Relaxed structures: HfTaSi2

In HfTaSi2, every Ta atom was replaced by Ti, V or Nb. Each began in the structure of HfTaSi2, and the atoms and the lattice relaxed within its symmetry.

HfTaSi2 (R-3m), unstable to distortion according to a learned potential, relaxed in r2SCAN (VASP):
{"group": "R-3m", "cell": {"a": 3.687, "c": 18.232}, "sites": [["Hf", "3a", 0, 0, 0], ["Si", "6c", 0, 0, 0.2464], ["Ta", "3b", 0, 0, 0.5]]}

HfTiSi2 (R-3m), relaxed in r2SCAN (VASP):
{"group": "R-3m", "cell": {"a": 3.739, "c": 17.575}, "sites": [["Hf", "3a", 0, 0, 0], ["Si", "6c", 0, 0, 0.2446], ["Ti", "3b", 0, 0, 0.5]]}

HfTiSi2 (R-3m), relaxed in PBEsol (VASP):
{"group": "R-3m", "cell": {"a": 3.793, "c": 16.513}, "sites": [["Hf", "3a", 0, 0, 0], ["Si", "6c", 0, 0, 0.2431], ["Ti", "3b", 0, 0, 0.5]]}

HfVSi2 (R-3m), unstable to distortion according to a learned potential, relaxed in PBEsol (VASP):
{"group": "R-3m", "cell": {"a": 4.046, "c": 12.879}, "sites": [["Hf", "3a", 0, 0, 0], ["Si", "6c", 0, 0, 0.2244], ["V", "3b", 0, 0, 0.5]]}

HfVSi2 (R-3m), held on the lattice of HfTaSi2, relaxed in r2SCAN (VASP):
{"group": "R-3m", "cell": {"a": 3.688, "c": 18.23}, "sites": [["Hf", "3a", 0, 0, 0], ["Si", "6c", 0, 0, 0.2407], ["V", "3b", 0, 0, 0.5]]}

HfVSi2 (R-3m), held on the lattice of HfTaSi2, relaxed in PBEsol (VASP):
{"group": "R-3m", "cell": {"a": 3.659, "c": 18.151}, "sites": [["Hf", "3a", 0, 0, 0], ["Si", "6c", 0, 0, 0.2403], ["V", "3b", 0, 0, 0.5]]}
